Relaxed structures: Mg5Zn3O8

In Mg5Zn3O8, every O atom was replaced by S or Se. Each began in the structure of Mg5Zn3O8, and the atoms and the lattice relaxed within its symmetry.

Mg5Zn3S8 (R3m), unstable to distortion according to a learned potential, relaxed in PBE (VASP):
{"group": "R3m", "cell": {"a": 3.645, "c": 73.345}, "sites": [["Mg", "3a", 0, 0, 0.0841], ["Mg", "3a", 0, 0, 0.2082], ["Mg", "3a", 0, 0, 0.5002], ["Mg", "3a", 0, 0, 0.6245], ["Mg", "3a", 0, 0, 0.7921], ["S", "3a", 0, 0, 0.1462], ["S", "3a", 0, 0, 0.2688], ["S", "3a", 0, 0, 0.3135], ["S", "3a", 0, 0, 0.4381], ["S", "3a", 0, 0, 0.5625], ["S", "3a", 0, 0, 0.6866], ["S", "3a", 0, 0, 0.7299], ["S", "3a", 0, 0, 0.8542], ["Zn", "3a", 0, 0, 0.0001], ["Zn", "3a", 0, 0, 0.3751], ["Zn", "3a", 0, 0, 0.9156]]}

Mg5Zn3Se8 (R3m), unstable to distortion according to a learned potential, relaxed in PBE (VASP):
{"group": "R3m", "cell": {"a": 3.839, "c": 77.35}, "sites": [["Mg", "3a", 0, 0, 0.2079], ["Mg", "3a", 0, 0, 0.3754], ["Mg", "3a", 0, 0, 0.4998], ["Mg", "3a", 0, 0, 0.7918], ["Mg", "3a", 0, 0, 0.9159], ["Se", "3a", 0, 0, 0.1457], ["Se", "3a", 0, 0, 0.2702], ["Se", "3a", 0, 0, 0.3134], ["Se", "3a", 0, 0, 0.4374], ["Se", "3a", 0, 0, 0.5618], ["Se", "3a", 0, 0, 0.6865], ["Se", "3a", 0, 0, 0.7312], ["Se", "3a", 0, 0, 0.8538], ["Zn", "3a", 0, 0, 0.0844], ["Zn", "3a", 0, 0, 0.6249], ["Zn", "3a", 0, 0, 0.9999]]}
